Relaxed structures: SrSc2O4

One point defect at a time was put into SrSc2O4: O vacancy; Sc vacancy; Sr vacancy. The perfect cell has 56 atoms. Its lattice was held, and the atoms relaxed.

SrSc2O4 (Fd-3m), relaxed in PBEsol:
{"group": "Fd-3m", "origin": 2, "cell": {"a": 9.204}, "sites": [["O", "32e", 0.02, 0.02, 0.73], ["Sc", "16d", 0, 0, 0.5], ["Sr", "8a", 0.125, 0.125, 0.125]]}

A neutral O vacancy in SrSc2O4 (Fd-3m), 56-atom cell, relaxed in PBEsol:
{"group": "R3m", "cell": {"a": 13.016, "c": 15.942}, "sites": [["O", "3a", 0, 0, 0.3512], ["O", "9b", 0.0024, 0.5012, 0.3574], ["O", "9b", 0.0696, 0.1392, 0.0279], ["O", "9b", 0.0949, 0.1898, 0.5503], ["O", "9b", 0.1404, 0.0702, 0.2103], ["O", "9b", 0.1674, 0.3348, 0.2286], ["O", "9b", 0.1945, 0.0973, 0.705], ["O", "18c", 0.0254, 0.2606, 0.3678], ["O", "18c", 0.0934, 0.397, 0.5493], ["Sc", "3a", 0, 0, 0.1219], ["Sc", "9b", 0.0036, 0.5018, 0.1257], ["Sc", "9b", 0.0833, 0.1667, 0.2897], ["Sc", "9b", 0.1754, 0.0877, 0.9596], ["Sc", "18c", 0.0861, 0.418, 0.2928], ["Sr", "3a", 0, 0, 0.4967], ["Sr", "3a", 0, 0, 0.7522], ["Sr", "9b", 0.0028, 0.5014, 0.7502], ["Sr", "9b", 0.0061, 0.5031, 0.5031]]}

A neutral Sc vacancy in SrSc2O4 (Fd-3m), 56-atom cell, spin-polarized, relaxed in PBEsol:
{"group": "R-3m", "cell": {"a": 13.016, "c": 15.942}, "sites": [["O", "6c", 0, 0, 0.2383], ["O", "18h", 0.0019, 0.5009, 0.771], ["O", "18h", 0.0787, 0.1573, 0.8855], ["O", "18h", 0.0967, 0.1933, 0.425], ["O", "36i", 0.0278, 0.2676, 0.2468], ["Sc", "9e", 0, 0.5, 0], ["Sc", "18g", 0, 0.2513, 0.5], ["Sc", "18h", 0.0824, 0.1647, 0.1705], ["Sr", "6c", 0, 0, 0.3802], ["Sr", "18h", 0.0018, 0.5009, 0.6248]]}

A neutral Sr vacancy in SrSc2O4 (Fd-3m), 56-atom cell, spin-polarized, relaxed in PBEsol:
{"group": "R3m", "cell": {"a": 13.016, "c": 15.942}, "sites": [["O", "3a", 0, 0, 0.3551], ["O", "3a", 0, 0, 0.8964], ["O", "9b", 0.0699, 0.1398, 0.0333], ["O", "9b", 0.0972, 0.1943, 0.5475], ["O", "9b", 0.1412, 0.0706, 0.2139], ["O", "9b", 0.1672, 0.3344, 0.2284], ["O", "9b", 0.1675, 0.3351, 0.6878], ["O", "9b", 0.1956, 0.0978, 0.7015], ["O", "18c", 0.027, 0.2638, 0.3682], ["O", "18c", 0.0955, 0.4013, 0.549], ["Sc", "3a", 0, 0, 0.1242], ["Sc", "9b", 0.0837, 0.1674, 0.2914], ["Sc", "9b", 0.1678, 0.3356, 0.4586], ["Sc", "9b", 0.1682, 0.0841, 0.9564], ["Sc", "18c", 0.0007, 0.2478, 0.6258], ["Sr", "3a", 0, 0, 0.5034], ["Sr", "9b", 0.0003, 0.5002, 0.7498], ["Sr", "9b", 0.0062, 0.5031, 0.4987]]}
